Relaxed structures: Nb2PdAl3

In Nb2PdAl3, one Nb atom in 12 was replaced by Ti or Hf. All runs used one cell of 36 atoms, in which the atoms and the lattice relaxed.

Nb2PdAl3 (P63/mmc), relaxed in PBEsol (VASP):
{"group": "P6_3/mmc", "cell": {"a": 5.191, "c": 7.905}, "sites": [["Al", "6h", 0.1712, 0.3423, 0.75], ["Nb", "4f", "1/3", "2/3", 0.0726], ["Pd", "2a", 0, 0, 0]]}

Ti substituting for Nb in Nb2PdAl3 (P63/mmc), 1 in 12, relaxed in r2SCAN (VASP):
{"group": "R3", "cell": {"a": 9.015, "c": 23.89}, "sites": [["Al", "9b", 0.0001, 0.4958, 0.0835], ["Al", "9b", 0.0002, 0.496, 0.4165], ["Al", "9b", 0.0003, 0.8376, 0.9168], ["Al", "9b", 0.1622, 0.1621, 0.2499], ["Al", "9b", 0.1624, 0.3335, 0.0834], ["Al", "9b", 0.1625, 0.1622, 0.5833], ["Nb", "3a", 0, 0, 0.0238], ["Nb", "3a", 0, 0, 0.1427], ["Nb", "3a", 0, 0, 0.4768], ["Nb", "3a", 0, 0, 0.6906], ["Nb", "3a", 0, 0, 0.8095], ["Nb", "9b", 0.0005, 0.3337, 0.5241], ["Nb", "9b", 0.0023, 0.3334, 0.6424], ["Pd", "9b", 0, 0.667, 0.1667], ["Pd", "9b", 0.0001, 0.6685, 0.3333], ["Ti", "3a", 0, 0, 0.3572]]}

Ti substituting for Nb in Nb2PdAl3 (P63/mmc), 1 in 12, relaxed in PBEsol (VASP):
{"group": "R3", "cell": {"a": 8.989, "c": 23.728}, "sites": [["Al", "9b", 0.0001, 0.4956, 0.0832], ["Al", "9b", 0.0002, 0.8379, 0.5834], ["Al", "9b", 0.0002, 0.4957, 0.7501], ["Al", "9b", 0.162, 0.1619, 0.9167], ["Al", "9b", 0.1621, 0.162, 0.2499], ["Al", "9b", 0.1623, 0.3336, 0.75], ["Nb", "3a", 0, 0, 0.1433], ["Nb", "3a", 0, 0, 0.3574], ["Nb", "3a", 0, 0, 0.476], ["Nb", "3a", 0, 0, 0.6906], ["Nb", "3a", 0, 0, 0.8092], ["Nb", "9b", 0.0004, 0.3336, 0.191], ["Nb", "9b", 0.0019, 0.3334, 0.3088], ["Pd", "9b", 0.0002, 0.6678, 0], ["Pd", "9b", 0.0004, 0.6667, 0.5], ["Ti", "3a", 0, 0, 0.0241]]}

Hf substituting for Nb in Nb2PdAl3 (P63/mmc), 1 in 12, relaxed in r2SCAN (VASP):
{"group": "R3", "cell": {"a": 9.028, "c": 23.971}, "sites": [["Al", "9b", 0.0002, 0.8375, 0.7512], ["Al", "9b", 0.0003, 0.8378, 0.4165], ["Al", "9b", 0.0016, 0.4963, 0.9161], ["Al", "9b", 0.1627, 0.1623, 0.0831], ["Al", "9b", 0.1629, 0.3348, 0.5827], ["Al", "9b", 0.1632, 0.3335, 0.917], ["Hf", "3a", 0, 0, 0.6438], ["Nb", "3a", 0, 0, 0.1904], ["Nb", "3a", 0, 0, 0.3095], ["Nb", "3a", 0, 0, 0.5219], ["Nb", "3a", 0, 0, 0.8576], ["Nb", "3a", 0, 0, 0.9763], ["Nb", "9b", 0.0002, 0.3367, 0.6912], ["Nb", "9b", 0.0004, 0.3328, 0.1425], ["Pd", "9b", 0, 0.6687, 0.6667], ["Pd", "9b", 0, 0.667, 0.1666]]}

Hf substituting for Nb in Nb2PdAl3 (P63/mmc), 1 in 12, relaxed in PBEsol (VASP):
{"group": "R3", "cell": {"a": 9.002, "c": 23.807}, "sites": [["Al", "9b", 0.0001, 0.4962, 0.4164], ["Al", "9b", 0.0003, 0.838, 0.9169], ["Al", "9b", 0.0016, 0.4961, 0.7506], ["Al", "9b", 0.1622, 0.162, 0.5835], ["Al", "9b", 0.1625, 0.1623, 0.2489], ["Al", "9b", 0.1628, 0.335, 0.4172], ["Hf", "3a", 0, 0, 0.3564], ["Nb", "3a", 0, 0, 0.0238], ["Nb", "3a", 0, 0, 0.1422], ["Nb", "3a", 0, 0, 0.4779], ["Nb", "3a", 0, 0, 0.6907], ["Nb", "3a", 0, 0, 0.8094], ["Nb", "9b", 0.0009, 0.3338, 0.5243], ["Nb", "9b", 0.0029, 0.3335, 0.642], ["Pd", "9b", 0, 0.6681, 0.3333], ["Pd", "9b", 0.0005, 0.6668, 0.5001]]}
